Computed properties of PbVCSn (Pmm2)

PbVCSn was modelled from GeSiCSn (Pmm2; itself made from SiC by substitution) by replacing Si by V, then replacing Ge by Pb.

How was it computed?
The geometry is from PBE (our DFT code, 420 eV cutoff) under symmetry constraints. Single-point runs followed with LAK (VASP). Values from the machine-learned potential PET-MAD-S 1.6 follow a separate relaxation.

Computing times, on virtual CPUs of a shared Intel Xeon (Granite Rapids) server
Method | k-points | One run
PBE (our DFT code) | 10×11×6 | 67 s on 1 CPU
LAK (VASP) | 10×11×6 | not given
PET-MAD-S 1.6 | n/a | under 1 s on 1 CPU
One run is the wall time to compute the 4-atom cell from scratch, at fixed geometry with those k-points, plus any analysis of its bands, orbitals and charges, which differs between methods.

The cell's proportions changed by 61% as it relaxed. A machine-learned potential finds that this structure, once disturbed, distorts and gains at least 112 meV per atom. The density of states is a broadened average over interpolated bands, and can be 20% or more from the value at the Fermi level itself. The formation energy's elemental references include diamond-cubic C.

Where are the atoms?
data_PbVCSn
_symmetry_space_group_name_H-M 'Pmm2'
_symmetry_Int_Tables_number 25
_cell_length_a 3.185
_cell_length_b 3.349
_cell_length_c 8.602
_cell_angle_alpha 90
_cell_angle_beta 90
_cell_angle_gamma 90
loop_
_atom_site_label
_atom_site_fract_x
_atom_site_fract_y
_atom_site_fract_z
C1 0.5 0.5 0.4615
V1 0 0.5 0.3431
Pb1 0 0 0.0575
Sn1 0.5 0 0.6378

What does the calculation predict?
Formation energy (eV/atom): PBE gives 0.600, PET-MAD-S 1.6 gives 0.576
Volume per atom (Å³): PBE gives 22.93, PET-MAD-S 1.6 gives 23.07
Density of states at E_F (states/eV per atom): PBE gives 0.64, LAK gives 0.48
Highest phonon at Γ (cm⁻¹): PBE gives 620, PET-MAD-S 1.6 gives 668

It has no band gap in PBE, and the states at the Fermi level are mainly V d.

What is known of its stability?
At 0 K, PBE finds it unstable, with imaginary vibration at the zone centre (down to 32i cm⁻¹). In PBE it is unstable against its elements.